Relaxed structures: AgCdI3

In AgCdI3, every Ag atom was replaced by Na, Cu or Au. Each began in the structure of AgCdI3, and the atoms and the lattice relaxed within its symmetry.

AgCdI3 (C2/m), relaxed in rVV10 (our DFT code):
{"group": "C2/m", "cell": {"a": 18.545, "b": 4.47, "c": 8.741, "beta": 99.73}, "sites": [["Ag", "4i", 0.0563, 0, 0.3972], ["Cd", "4i", 0.169, 0.5, 0.8364], ["I", "4i", 0.0059, 0.5, 0.769], ["I", "4i", 0.1643, 0, 0.0802], ["I", "4i", 0.1852, 0, 0.6089]]}

AgCdI3 (C2/m), relaxed in optB86b-vdW (VASP):
{"group": "C2/m", "cell": {"a": 18.529, "b": 4.402, "c": 8.69, "beta": 100.48}, "sites": [["Ag", "4i", 0.0557, 0, 0.4005], ["Cd", "4i", 0.169, 0.5, 0.8372], ["I", "4i", 0.0066, 0.5, 0.7659], ["I", "4i", 0.1649, 0, 0.0785], ["I", "4i", 0.1845, 0, 0.6098]]}

AgCdI3 (C2/m), relaxed in vdW-DF2 (VASP):
{"group": "C2/m", "cell": {"a": 19.072, "b": 4.63, "c": 9.253, "beta": 101.2}, "sites": [["Ag", "4i", 0.0548, 0, 0.3948], ["Cd", "4i", 0.1696, 0.5, 0.8331], ["I", "4i", 0.0062, 0.5, 0.7703], ["I", "4i", 0.1659, 0, 0.0731], ["I", "4i", 0.183, 0, 0.6104]]}

AgCdI3 (C2/m), relaxed in r2SCAN+D3(BJ) (our DFT code):
{"group": "C2/m", "cell": {"a": 18.627, "b": 4.394, "c": 8.685, "beta": 100.53}, "sites": [["Ag", "4i", 0.0547, 0, 0.399], ["Cd", "4i", 0.1691, 0.5, 0.837], ["I", "4i", 0.0082, 0.5, 0.7663], ["I", "4i", 0.1664, 0, 0.0784], ["I", "4i", 0.1825, 0, 0.6095]]}

AgCdI3 (C2/m), relaxed in HSE06+D3(BJ) (our DFT code):
{"group": "C2/m", "cell": {"a": 18.238, "b": 4.35, "c": 8.493, "beta": 99.44}, "sites": [["Ag", "4i", 0.0598, 0, 0.3933], ["Cd", "4i", 0.1687, 0.5, 0.8375], ["I", "4i", 0.0073, 0.5, 0.7673], ["I", "4i", 0.1647, 0, 0.0812], ["I", "4i", 0.186, 0, 0.6107]]}

AgCdI3 (C2/m), relaxed in PBEsol+D3(BJ) (SIESTA):
{"group": "C2/m", "cell": {"a": 17.967, "b": 4.253, "c": 8.148, "beta": 97.52}, "sites": [["Ag", "4i", 0.0598, 0, 0.4081], ["Cd", "4i", 0.1689, 0.5, 0.8445], ["I", "4i", 0.0071, 0.5, 0.7668], ["I", "4i", 0.1619, 0, 0.0939], ["I", "4i", 0.1906, 0, 0.6117]]}

NaCdI3 (C2/m), relaxed in vdW-DF2 (VASP):
{"group": "C2/m", "cell": {"a": 16.427, "b": 4.71, "c": 10.862, "beta": 106.4}, "sites": [["Cd", "4i", 0.1682, 0.5, 0.8298], ["I", "4i", 0.0104, 0.5, 0.3033], ["I", "4i", 0.1454, 0, 0.0268], ["I", "4i", 0.2091, 0, 0.647], ["Na", "4i", 0.1383, 0, 0.3349]]}

NaCdI3 (C2/m), relaxed in r2SCAN+D3(BJ) (our DFT code):
{"group": "C2/m", "cell": {"a": 16.038, "b": 4.463, "c": 10.464, "beta": 105.61}, "sites": [["Cd", "4i", 0.1686, 0.5, 0.8335], ["I", "4i", 0.0077, 0.5, 0.3009], ["I", "4i", 0.1458, 0, 0.024], ["I", "4i", 0.2089, 0, 0.6518], ["Na", "4i", 0.1393, 0, 0.3345]]}

NaCdI3 (C2/m), relaxed in HSE06+D3(BJ) (our DFT code):
{"group": "C2/m", "cell": {"a": 15.562, "b": 4.378, "c": 10.131, "beta": 99.0}, "sites": [["Cd", "4i", 0.1737, 0.5, 0.8454], ["I", "4i", 0.0035, 0.5, 0.7054], ["I", "4i", 0.1403, 0, 0.0327], ["I", "4i", 0.2233, 0, 0.6589], ["Na", "4i", 0.1267, 0, 0.3646]]}

CuCdI3 (C2/m), relaxed in vdW-DF2 (VASP):
{"group": "C2/m", "cell": {"a": 19.425, "b": 4.463, "c": 8.958, "beta": 103.67}, "sites": [["Cd", "4i", 0.1655, 0.5, 0.8294], ["Cu", "4i", 0.0456, 0, 0.396], ["I", "4i", 0.0006, 0.5, 0.7551], ["I", "4i", 0.1673, 0, 0.0768], ["I", "4i", 0.171, 0, 0.5882]]}

CuCdI3 (C2/m), relaxed in r2SCAN+D3(BJ) (our DFT code):
{"group": "C2/m", "cell": {"a": 18.638, "b": 4.263, "c": 8.526, "beta": 103.56}, "sites": [["Cd", "4i", 0.1661, 0.5, 0.8305], ["Cu", "4i", 0.0445, 0, 0.4], ["I", "4i", 0.0015, 0.5, 0.7512], ["I", "4i", 0.1669, 0, 0.0789], ["I", "4i", 0.1711, 0, 0.5884]]}

CuCdI3 (C2/m), relaxed in HSE06+D3(BJ) (our DFT code):
{"group": "C2/m", "cell": {"a": 18.26, "b": 4.233, "c": 8.312, "beta": 102.3}, "sites": [["Cd", "4i", 0.1658, 0.5, 0.831], ["Cu", "4i", 0.0498, 0, 0.3914], ["I", "4i", 0.0013, 0.5, 0.7565], ["I", "4i", 0.1657, 0, 0.0827], ["I", "4i", 0.175, 0, 0.5892]]}

AuCdI3 (C2/m), relaxed in optB86b-vdW (VASP):
{"group": "C2/m", "cell": {"a": 18.276, "b": 4.406, "c": 8.826, "beta": 101.92}, "sites": [["Au", "4i", 0.0552, 0, 0.4022], ["Cd", "4i", 0.169, 0.5, 0.8361], ["I", "4i", 0.0036, 0.5, 0.7636], ["I", "4i", 0.1632, 0, 0.0727], ["I", "4i", 0.1841, 0, 0.6108]]}

AuCdI3 (C2/m), relaxed in vdW-DF2 (VASP):
{"group": "C2/m", "cell": {"a": 18.839, "b": 4.604, "c": 9.423, "beta": 102.29}, "sites": [["Au", "4i", 0.056, 0, 0.4026], ["Cd", "4i", 0.1686, 0.5, 0.8346], ["I", "4i", 0.0027, 0.5, 0.7661], ["I", "4i", 0.164, 0, 0.068], ["I", "4i", 0.1838, 0, 0.6135]]}

AuCdI3 (C2/m), relaxed in r2SCAN+D3(BJ) (our DFT code):
{"group": "C2/m", "cell": {"a": 18.379, "b": 4.392, "c": 8.842, "beta": 102.32}, "sites": [["Au", "4i", 0.0538, 0, 0.4006], ["Cd", "4i", 0.1687, 0.5, 0.8355], ["I", "4i", 0.0047, 0.5, 0.764], ["I", "4i", 0.165, 0, 0.0721], ["I", "4i", 0.1814, 0, 0.6101]]}

AuCdI3 (C2/m), relaxed in HSE06+D3(BJ) (our DFT code):
{"group": "C2/m", "cell": {"a": 17.882, "b": 4.35, "c": 8.677, "beta": 101.46}, "sites": [["Au", "4i", 0.0578, 0, 0.3981], ["Cd", "4i", 0.1689, 0.5, 0.835], ["I", "4i", 0.003, 0.5, 0.7648], ["I", "4i", 0.1623, 0, 0.0721], ["I", "4i", 0.1858, 0, 0.6114]]}

AuCdI3 (C2/m), relaxed in PBEsol+D3(BJ) (SIESTA):
{"group": "C2/m", "cell": {"a": 17.655, "b": 4.274, "c": 8.275, "beta": 98.79}, "sites": [["Au", "4i", 0.0605, 0, 0.4079], ["Cd", "4i", 0.1697, 0.5, 0.8436], ["I", "4i", 0.0046, 0.5, 0.7679], ["I", "4i", 0.1599, 0, 0.0877], ["I", "4i", 0.1917, 0, 0.614]]}

NaCdI3 (C2/m), held on the lattice of AgCdI3, relaxed in rVV10 (our DFT code):
{"group": "C2/m", "cell": {"a": 18.558, "b": 4.468, "c": 8.733, "beta": 99.68}, "sites": [["Cd", "4i", 0.1715, 0.5, 0.8317], ["I", "4i", 0.0137, 0.5, 0.7596], ["I", "4i", 0.1621, 0, 0.0706], ["I", "4i", 0.2004, 0, 0.6249], ["Na", "4i", 0.0814, 0, 0.3583]]}

NaCdI3 (C2/m), held on the lattice of AgCdI3, relaxed in vdW-DF2 (VASP):
{"group": "C2/m", "cell": {"a": 19.088, "b": 4.626, "c": 9.253, "beta": 101.18}, "sites": [["Cd", "4i", 0.17, 0.5, 0.8192], ["I", "4i", 0.0126, 0.5, 0.7591], ["I", "4i", 0.1668, 0, 0.065], ["I", "4i", 0.1918, 0, 0.6152], ["Na", "4i", 0.085, 0, 0.3274]]}

NaCdI3 (C2/m), held on the lattice of AgCdI3, relaxed in r2SCAN+D3(BJ) (our DFT code):
{"group": "C2/m", "cell": {"a": 18.624, "b": 4.394, "c": 8.684, "beta": 100.52}, "sites": [["Cd", "4i", 0.1714, 0.5, 0.8288], ["I", "4i", 0.0164, 0.5, 0.7599], ["I", "4i", 0.1656, 0, 0.0689], ["I", "4i", 0.1962, 0, 0.6215], ["Na", "4i", 0.082, 0, 0.3433]]}

NaCdI3 (C2/m), held on the lattice of AgCdI3, relaxed in HSE06+D3(BJ) (our DFT code):
{"group": "C2/m", "cell": {"a": 18.223, "b": 4.351, "c": 8.498, "beta": 99.43}, "sites": [["Cd", "4i", 0.1718, 0.5, 0.835], ["I", "4i", 0.0147, 0.5, 0.7587], ["I", "4i", 0.1618, 0, 0.0725], ["I", "4i", 0.2013, 0, 0.6273], ["Na", "4i", 0.0808, 0, 0.3642]]}
